Relaxed structures: Ta5NbN6

In Ta5NbN6, every Nb atom was replaced by Mo or W. Each began in the structure of Ta5NbN6, and the atoms and the lattice relaxed within its symmetry.

Ta5NbN6 (Pmm2), relaxed in rev-vdW-DF2 (CP2K):
{"group": "Pmm2", "cell": {"a": 2.936, "b": 8.642, "c": 5.086}, "sites": [["N", "1b", 0, 0.5, 0.6665], ["N", "1d", 0.5, 0.5, 0.1668], ["N", "2g", 0, 0.1683, 0.6695], ["N", "2h", 0.5, 0.1672, 0.1638], ["Nb", "1c", 0.5, 0, 0.501], ["Ta", "1a", 0, 0, 0.9989], ["Ta", "2g", 0, 0.3336, 0], ["Ta", "2h", 0.5, 0.333, 0.5001]]}

Ta5MoN6 (Pmm2), relaxed in PBEsol (GPAW):
{"group": "Pmm2", "cell": {"a": 2.922, "b": 8.567, "c": 5.047}, "sites": [["Mo", "1c", 0.5, 0, 0.5011], ["N", "1b", 0, 0.5, 0.6658], ["N", "1d", 0.5, 0.5, 0.1678], ["N", "2g", 0, 0.1652, 0.6674], ["N", "2h", 0.5, 0.1647, 0.1656], ["Ta", "1a", 0, 0, 0.9987], ["Ta", "2g", 0, 0.3329, 0.0006], ["Ta", "2h", 0.5, 0.3318, 0.4998]]}

Ta5MoN6 (Pmm2), relaxed in rev-vdW-DF2 (CP2K):
{"group": "Pmm2", "cell": {"a": 2.931, "b": 8.6, "c": 5.062}, "sites": [["Mo", "1c", 0.5, 0, 0.5013], ["N", "1b", 0, 0.5, 0.6658], ["N", "1d", 0.5, 0.5, 0.1679], ["N", "2g", 0, 0.1665, 0.6687], ["N", "2h", 0.5, 0.1651, 0.164], ["Ta", "1a", 0, 0, 0.9985], ["Ta", "2g", 0, 0.3331, 0.0007], ["Ta", "2h", 0.5, 0.3319, 0.4999]]}

Ta5WN6 (Pmm2), relaxed in PBEsol (GPAW):
{"group": "Pmm2", "cell": {"a": 2.919, "b": 8.583, "c": 5.05}, "sites": [["N", "1b", 0, 0.5, 0.666], ["N", "1d", 0.5, 0.5, 0.1675], ["N", "2g", 0, 0.1635, 0.6653], ["N", "2h", 0.5, 0.1644, 0.1679], ["Ta", "1a", 0, 0, 0.9995], ["Ta", "2g", 0, 0.3329, 0.0005], ["Ta", "2h", 0.5, 0.3326, 0.4996], ["W", "1c", 0.5, 0, 0.5001]]}

Ta5WN6 (Pmm2), relaxed in rev-vdW-DF2 (CP2K):
{"group": "Pmm2", "cell": {"a": 2.927, "b": 8.611, "c": 5.062}, "sites": [["N", "1b", 0, 0.5, 0.666], ["N", "1d", 0.5, 0.5, 0.1675], ["N", "2g", 0, 0.164, 0.6659], ["N", "2h", 0.5, 0.1645, 0.1673], ["Ta", "1a", 0, 0, 0.9995], ["Ta", "2g", 0, 0.333, 0.0006], ["Ta", "2h", 0.5, 0.3326, 0.4996], ["W", "1c", 0.5, 0, 0.5003]]}
